Relaxed structures: AuAgZn2

In AuAgZn2, every Ag atom was replaced by Cu or Pd. Each began in the structure of AuAgZn2, and the atoms and the lattice relaxed within its symmetry.

AuCuZn2 (Fm-3m), unstable to distortion according to a learned potential, relaxed in r2SCAN (our DFT code):
{"group": "Fm-3m", "cell": {"a": 6.092}, "sites": [["Au", "4b", 0, 0, 0.5], ["Cu", "4a", 0, 0, 0], ["Zn", "8c", 0.25, 0.25, 0.25]]}

AuPdZn2 (Fm-3m), relaxed in PBE (our DFT code):
{"group": "Fm-3m", "cell": {"a": 6.249}, "sites": [["Au", "4b", 0, 0, 0.5], ["Pd", "4a", 0, 0, 0], ["Zn", "8c", 0.25, 0.25, 0.25]]}

AuPdZn2 (Fm-3m), relaxed in PBEsol (VASP):
{"group": "Fm-3m", "cell": {"a": 6.143}, "sites": [["Au", "4b", 0, 0, 0.5], ["Pd", "4a", 0, 0, 0], ["Zn", "8c", 0.25, 0.25, 0.25]]}

AuPdZn2 (Fm-3m), relaxed in r2SCAN (our DFT code):
{"group": "Fm-3m", "cell": {"a": 6.175}, "sites": [["Au", "4b", 0, 0, 0.5], ["Pd", "4a", 0, 0, 0], ["Zn", "8c", 0.25, 0.25, 0.25]]}

AuCuZn2 (Fm-3m), held on the lattice of AuAgZn2, relaxed in PBE (our DFT code):
{"group": "Fm-3m", "cell": {"a": 6.362}, "sites": [["Au", "4b", 0, 0, 0.5], ["Cu", "4a", 0, 0, 0], ["Zn", "8c", 0.25, 0.25, 0.25]]}

AuCuZn2 (Fm-3m), held on the lattice of AuAgZn2, relaxed in r2SCAN (our DFT code):
{"group": "Fm-3m", "cell": {"a": 6.282}, "sites": [["Au", "4b", 0, 0, 0.5], ["Cu", "4a", 0, 0, 0], ["Zn", "8c", 0.25, 0.25, 0.25]]}
